Relaxed structures: TaNbP2

In TaNbP2, every P atom was replaced by N or As. Each began in the structure of TaNbP2, and the atoms and the lattice relaxed within its symmetry.

TaNbP2 (Pc), relaxed in LAK (VASP):
{"group": "Pc", "cell": {"a": 4.756, "b": 4.757, "c": 6.239, "beta": 112.38}, "sites": [["Nb", "2a", 0.0019, 0.125, 0.0015], ["P", "2a", 0.419, 0.1259, 0.834], ["P", "2a", 0.9151, 0.3761, 0.334], ["Ta", "2a", 0.4988, 0.3752, 0.4999]]}

TaNbN2 (Pc), relaxed in r2SCAN (VASP):
{"group": "Pc", "cell": {"a": 4.108, "b": 4.108, "c": 5.535, "beta": 111.78}, "sites": [["N", "2a", 0.4192, 0.1265, 0.8356], ["N", "2a", 0.9166, 0.3765, 0.336], ["Nb", "2a", 0.0005, 0.1248, 0.9995], ["Ta", "2a", 0.4984, 0.3749, 0.4984]]}

TaNbAs2 (Pc), relaxed in LAK (VASP):
{"group": "Pc", "cell": {"a": 4.935, "b": 4.934, "c": 6.423, "beta": 112.6}, "sites": [["As", "2a", 0.4196, 0.1257, 0.8349], ["As", "2a", 0.9152, 0.3756, 0.3347], ["Nb", "2a", 0.0022, 0.1253, 0.001], ["Ta", "2a", 0.4978, 0.3753, 0.4989]]}

TaNbAs2 (Pc), held on the lattice of TaNbP2, relaxed in r2SCAN (VASP):
{"group": "Pc", "cell": {"a": 4.713, "b": 4.713, "c": 6.173, "beta": 112.44}, "sites": [["As", "2a", 0.4184, 0.1247, 0.8349], ["As", "2a", 0.9165, 0.3747, 0.3349], ["Nb", "2a", 0.0012, 0.1254, 0.0004], ["Ta", "2a", 0.4987, 0.3754, 0.4993]]}

TaNbAs2 (Pc), held on the lattice of TaNbP2, relaxed in PBEsol (VASP):
{"group": "Pc", "cell": {"a": 4.688, "b": 4.688, "c": 6.111, "beta": 112.55}, "sites": [["As", "2a", 0.4184, 0.1244, 0.8354], ["As", "2a", 0.9171, 0.3745, 0.3355], ["Nb", "2a", 0.0007, 0.1255, 0.9997], ["Ta", "2a", 0.4986, 0.3755, 0.4989]]}
